Relaxed structures: HfZr2S4Se2

In HfZr2S4Se2, every Zr atom was replaced by Ti, V or Sn. Each began in the structure of HfZr2S4Se2, and the atoms and the lattice relaxed within its symmetry.

HfZr2S4Se2 (P-3m1), relaxed in BEEF-vdW (VASP):
{"group": "P-3m1", "cell": {"a": 3.719, "c": 19.229}, "sites": [["Hf", "1a", 0, 0, 0], ["S", "2d", "1/3", "2/3", 0.0735], ["S", "2d", "1/3", "2/3", 0.7501], ["Se", "2d", "1/3", "2/3", 0.4092], ["Zr", "2c", 0, 0, 0.323]]}

HfZr2S4Se2 (P-3m1), relaxed in LDA (VASP):
{"group": "P-3m1", "cell": {"a": 3.62, "c": 17.315}, "sites": [["Hf", "1a", 0, 0, 0], ["S", "2d", "1/3", "2/3", 0.0818], ["S", "2d", "1/3", "2/3", 0.7572], ["Se", "2d", "1/3", "2/3", 0.4197], ["Zr", "2c", 0, 0, 0.3245]]}

HfZr2S4Se2 (P-3m1), relaxed in HSE06+D3(BJ) (our DFT code):
{"group": "P-3m1", "cell": {"a": 3.647, "c": 17.265}, "sites": [["Hf", "1a", 0, 0, 0], ["S", "2d", "1/3", "2/3", 0.0823], ["S", "2d", "1/3", "2/3", 0.757], ["Se", "2d", "1/3", "2/3", 0.4191], ["Zr", "2c", 0, 0, 0.3246]]}

HfZr2S4Se2 (P-3m1), relaxed in optB88-vdW (CP2K):
{"group": "P-3m1", "cell": {"a": 3.692, "c": 17.846}, "sites": [["Hf", "1a", 0, 0, 0], ["S", "2d", "1/3", "2/3", 0.0792], ["S", "2d", "1/3", "2/3", 0.7582], ["Se", "2d", "1/3", "2/3", 0.4141], ["Zr", "2c", 0, 0, 0.321]]}

HfTi2S4Se2 (P-3m1), relaxed in rVV10 (our DFT code):
{"group": "P-3m1", "cell": {"a": 3.568, "c": 17.713}, "sites": [["Hf", "1a", 0, 0, 0], ["S", "2d", "1/3", "2/3", 0.0847], ["S", "2d", "1/3", "2/3", 0.7507], ["Se", "2d", "1/3", "2/3", 0.4143], ["Ti", "2c", 0, 0, 0.3234]]}

HfTi2S4Se2 (P-3m1), relaxed in LDA (VASP):
{"group": "P-3m1", "cell": {"a": 3.446, "c": 16.95}, "sites": [["Hf", "1a", 0, 0, 0], ["S", "2d", "1/3", "2/3", 0.0884], ["S", "2d", "1/3", "2/3", 0.7523], ["Se", "2d", "1/3", "2/3", 0.419], ["Ti", "2c", 0, 0, 0.3256]]}

HfTi2S4Se2 (P-3m1), relaxed in HSE06+D3(BJ) (our DFT code):
{"group": "P-3m1", "cell": {"a": 3.487, "c": 16.987}, "sites": [["Hf", "1a", 0, 0, 0], ["S", "2d", "1/3", "2/3", 0.0878], ["S", "2d", "1/3", "2/3", 0.751], ["Se", "2d", "1/3", "2/3", 0.4175], ["Ti", "2c", 0, 0, 0.3261]]}

HfV2S4Se2 (P-3m1), spin-polarized, relaxed in LDA (VASP) (doubtful):
{"group": "P-3m1", "cell": {"a": 3.33, "c": 17.01}, "sites": [["Hf", "1a", 0, 0, 0], ["S", "2d", "1/3", "2/3", 0.0913], ["S", "2d", "1/3", "2/3", 0.7544], ["Se", "2d", "1/3", "2/3", 0.4161], ["V", "2c", 0, 0, 0.3236]]}

HfV2S4Se2 (P-3m1), spin-polarized, relaxed in HSE06+D3(BJ) (our DFT code):
{"group": "P-3m1", "cell": {"a": 3.42, "c": 16.931}, "sites": [["Hf", "1a", 0, 0, 0], ["S", "2d", "1/3", "2/3", 0.0898], ["S", "2d", "1/3", "2/3", 0.7502], ["Se", "2d", "1/3", "2/3", 0.4164], ["V", "2c", 0, 0, 0.3263]]}

HfSn2S4Se2 (P-3m1), relaxed in rVV10 (our DFT code):
{"group": "P-3m1", "cell": {"a": 3.772, "c": 17.906}, "sites": [["Hf", "1a", 0, 0, 0], ["S", "2d", "1/3", "2/3", 0.0786], ["S", "2d", "1/3", "2/3", 0.7595], ["Se", "2d", "1/3", "2/3", 0.4158], ["Sn", "2c", 0, 0, 0.3235]]}

HfSn2S4Se2 (P-3m1), relaxed in BEEF-vdW (VASP):
{"group": "P-3m1", "cell": {"a": 3.754, "c": 19.484}, "sites": [["Hf", "1a", 0, 0, 0], ["S", "2d", "1/3", "2/3", 0.0717], ["S", "2d", "1/3", "2/3", 0.7533], ["Se", "2d", "1/3", "2/3", 0.4065], ["Sn", "2c", 0, 0, 0.3223]]}

HfSn2S4Se2 (P-3m1), relaxed in LDA (VASP):
{"group": "P-3m1", "cell": {"a": 3.66, "c": 17.445}, "sites": [["Hf", "1a", 0, 0, 0], ["S", "2d", "1/3", "2/3", 0.0801], ["S", "2d", "1/3", "2/3", 0.7601], ["Se", "2d", "1/3", "2/3", 0.4169], ["Sn", "2c", 0, 0, 0.3238]]}

HfSn2S4Se2 (P-3m1), relaxed in HSE06+D3(BJ) (our DFT code):
{"group": "P-3m1", "cell": {"a": 3.666, "c": 17.437}, "sites": [["Hf", "1a", 0, 0, 0], ["S", "2d", "1/3", "2/3", 0.081], ["S", "2d", "1/3", "2/3", 0.7584], ["Se", "2d", "1/3", "2/3", 0.4159], ["Sn", "2c", 0, 0, 0.3242]]}

HfSn2S4Se2 (P-3m1), relaxed in optB88-vdW (CP2K):
{"group": "P-3m1", "cell": {"a": 3.76, "c": 17.894}, "sites": [["Hf", "1a", 0, 0, 0], ["S", "2d", "1/3", "2/3", 0.0773], ["S", "2d", "1/3", "2/3", 0.7625], ["Se", "2d", "1/3", "2/3", 0.413], ["Sn", "2c", 0, 0, 0.3209]]}

HfV2S4Se2 (P-3m1), held on the lattice of HfZr2S4Se2, spin-polarized, relaxed in r2SCAN+D3(BJ) (our DFT code):
{"group": "P-3m1", "cell": {"a": 3.696, "c": 17.899}, "sites": [["Hf", "1a", 0, 0, 0], ["S", "2d", "1/3", "2/3", 0.079], ["S", "2d", "1/3", "2/3", 0.7272], ["Se", "2d", "1/3", "2/3", 0.4194], ["V", "2c", 0, 0, 0.3348]]}

HfV2S4Se2 (P-3m1), held on the lattice of HfZr2S4Se2, spin-polarized, relaxed in rVV10 (our DFT code):
{"group": "P-3m1", "cell": {"a": 3.732, "c": 17.863}, "sites": [["Hf", "1a", 0, 0, 0], ["S", "2d", "1/3", "2/3", 0.0803], ["S", "2d", "1/3", "2/3", 0.7306], ["Se", "2d", "1/3", "2/3", 0.4187], ["V", "2c", 0, 0, 0.3325]]}

HfV2S4Se2 (P-3m1), held on the lattice of HfZr2S4Se2, spin-polarized, relaxed in LDA (VASP):
{"group": "P-3m1", "cell": {"a": 3.623, "c": 17.305}, "sites": [["Hf", "1a", 0, 0, 0], ["S", "2d", "1/3", "2/3", 0.082], ["S", "2d", "1/3", "2/3", 0.7254], ["Se", "2d", "1/3", "2/3", 0.4251], ["V", "2c", 0, 0, 0.339]]}

HfV2S4Se2 (P-3m1), held on the lattice of HfZr2S4Se2, spin-polarized, relaxed in HSE06+D3(BJ) (our DFT code):
{"group": "P-3m1", "cell": {"a": 3.649, "c": 17.264}, "sites": [["Hf", "1a", 0, 0, 0], ["S", "2d", "1/3", "2/3", 0.083], ["S", "2d", "1/3", "2/3", 0.7274], ["Se", "2d", "1/3", "2/3", 0.4264], ["V", "2c", 0, 0, 0.3371]]}
